Relaxed structures: V3B2

Shear strain was applied to V3B2 between [001] and [100]. The strain is the decrease of the right angle between them, in hundredths of a radian. Only the atoms relaxed in the strained cells.

V3B2 (P4/mbm), +1.5% shear strain between [001] and [100], relaxed in r2SCAN (VASP):
{"group": "P2_1/c", "cell": {"a": 3.011, "b": 5.706, "c": 5.706, "beta": 90.86}, "sites": [["B", "4e", 0.0002, 0.6107, 0.1107], ["V", "2a", 0, 0, 0], ["V", "4e", 0.4995, 0.6783, 0.8217]]}

V3B2 (P4/mbm), +1.5% shear strain between [001] and [100], relaxed in PBEsol (VASP):
{"group": "P2_1/c", "cell": {"a": 2.986, "b": 5.68, "c": 5.68, "beta": 90.86}, "sites": [["B", "4e", 0.0002, 0.6112, 0.1113], ["V", "2a", 0, 0, 0], ["V", "4e", 0.4995, 0.6783, 0.8217]]}

V3B2 (P4/mbm), +3% shear strain between [001] and [100], relaxed in r2SCAN (VASP):
{"group": "P2_1/c", "cell": {"a": 3.011, "b": 5.706, "c": 5.706, "beta": 91.72}, "sites": [["B", "4e", 0.0005, 0.6106, 0.1108], ["V", "2a", 0, 0, 0], ["V", "4e", 0.499, 0.6783, 0.8217]]}

V3B2 (P4/mbm), +3% shear strain between [001] and [100], relaxed in PBEsol (VASP):
{"group": "P2_1/c", "cell": {"a": 2.986, "b": 5.68, "c": 5.681, "beta": 91.72}, "sites": [["B", "4e", 0.0003, 0.6111, 0.1113], ["V", "2a", 0, 0, 0], ["V", "4e", 0.499, 0.6784, 0.8217]]}

V3B2 (P4/mbm), +4.5% shear strain between [001] and [100], relaxed in r2SCAN (VASP):
{"group": "P2_1/c", "cell": {"a": 3.011, "b": 5.706, "c": 5.707, "beta": 92.58}, "sites": [["B", "4e", 0.0007, 0.6105, 0.1109], ["V", "2a", 0, 0, 0], ["V", "4e", 0.4986, 0.6784, 0.8218]]}

V3B2 (P4/mbm), +4.5% shear strain between [001] and [100], relaxed in PBEsol (VASP):
{"group": "P2_1/c", "cell": {"a": 2.986, "b": 5.68, "c": 5.681, "beta": 92.58}, "sites": [["B", "4e", 0.0005, 0.611, 0.1114], ["V", "2a", 0, 0, 0], ["V", "4e", 0.4986, 0.6784, 0.8217]]}
